Tetragonal MgCdPbHgSe4 from first principles

MgCdPbHgSe4 was derived from MgCd2HgSe4 (I-42m) by replacing 50% of the Cd by Pb in an ordered pattern.

Structure relaxed by PBEsol in the program GPAW. Also run on that structure: G0W0@PBE (VASP). Relaxed separately: the machine-learned potential PET-OMat-S and r2SCAN (VASP).

Computing times, on virtual CPUs of a shared AMD EPYC server
Method | k-points | One run
PBEsol (GPAW) | 6×6×6 | 2.2 min on 4 CPUs
r2SCAN (VASP) | 6×6×6 | not given
B1WC (VASP) | 3×3×3 | not given
HSE06 (VASP) | 3×3×3 | not given
G0W0@PBE (VASP) | 3×3×3 | not given
evGW0@r2SCAN (VASP) | 2×2×2 | not given
PET-OMat-S | n/a | under 1 s on 1 CPU
One run is the wall time to compute the 8-atom cell from scratch, at fixed geometry with those k-points, plus any analysis of its bands, orbitals and charges, which differs between methods. Semilocal runs correct the energies, forces and stresses of HSE06 (VASP) for a coarse k-mesh, and a single run's time leaves them out.

The G0W0@PBE k-mesh misses a band edge, which was reached by a step of 0.10 eV along the PBEsol bands. Spin-orbit coupling is left out of the properties listed below, though the crystal holds Hg and Pb.

The crystal is tetragonal (I-4). Its primitive cell in fractional coordinates:
a, b, c = 7.611, 7.611, 7.611 Å; α, β, γ = 131.58°, 131.58°, 70.89°
Mg 0 0 0
Se 0.8519 0.339 0.9606
Se 0.661 0.6216 0.5129
Se 0.3784 0.8913 0.0394
Se 0.1087 0.1481 0.4871
Pb 0.25 0.75 0.5
Cd 0.75 0.25 0.5
Hg 0.5 0.5 0

Mg has 4 Se at 2.59 Å; Cd has 4 Se at 2.63 Å; Hg has 4 Se at 2.68 Å.

Property | PBEsol | G0W0@PBE | PET-OMat-S | r2SCAN
Band gap (eV) | 1.01 | 1.78 | n/a | 1.22
Formation energy (eV/atom) | −0.540 | n/a | −0.587 | n/a
Volume per atom (Å³) | 30.20 | n/a | 31.83 | 30.85
Bulk modulus (GPa) | 45 | n/a | 39 | n/a
Shear modulus (GPa) | 5 | n/a | 8 | n/a
Debye temperature from elasticity (K) | 99 | n/a | 129 | n/a

In PBEsol the gap is indirect; the valence edge is mainly Se p; the conduction edge is mainly Se p and Hg s. The self-consistent evGW0@r2SCAN in the program VASP gives a band gap of 2.06 eV.

At 0 K, PBEsol finds no imaginary vibration at the zone centre.